Orthorhombic Mg2Au2Ga from first principles

This crystal was built from Mg2Pd2Ga (Immm) by replacing Pd by Au.

The geometry is from PBEsol (VASP, 450 eV cutoff) under symmetry constraints. Values from the machine-learned potential PET-OMat-S follow a separate relaxation.

Computing times, on virtual CPUs of a shared Intel Xeon server
Method | k-points | One run
PBEsol (VASP) | 12×12×12 | 2.7 min on 1 CPU
r2SCAN (VASP) | 12×12×12 | 2.9 min on 12 CPUs
TM (VASP) | 12×12×12 | 7.1 min on 4 CPUs
HSE06 (VASP) | 10×10×10 | 70 min on 16 CPUs
PET-OMat-S | n/a | under 1 s on 1 CPU
One run is the wall time to compute the 5-atom cell from scratch, at fixed geometry with those k-points, plus any analysis of its bands, orbitals and charges, which differs between methods. HSE06 (VASP) takes its exact exchange from every second k-point along each axis.

The density of states is a broadened average over interpolated bands, and can be 20% or more from the value at the Fermi level itself.

Orthorhombic, Immm (No. 71), with a = 4.264 Å, b = 5.550 Å, c = 7.853 Å
Mg 4i (0, 0, 0.309)
Ga 2b (1/2, 0, 0)
Au 4g (0, 0.260, 0)

Property | Method and value
Formation energy (eV/atom) | PBEsol gives −0.448, PET-OMat-S gives −0.436
Volume per atom (Å³) | PBEsol gives 18.58, PET-OMat-S gives 19.44
Bulk modulus (GPa) | PET-OMat-S gives 78
Density of states at E_F (states/eV per atom) | PBEsol gives 0.28

It has no band gap in PBEsol. It has none in HSE06 either.

At 0 K, PET-OMat-S finds no imaginary vibration in a supercell of 40 atoms.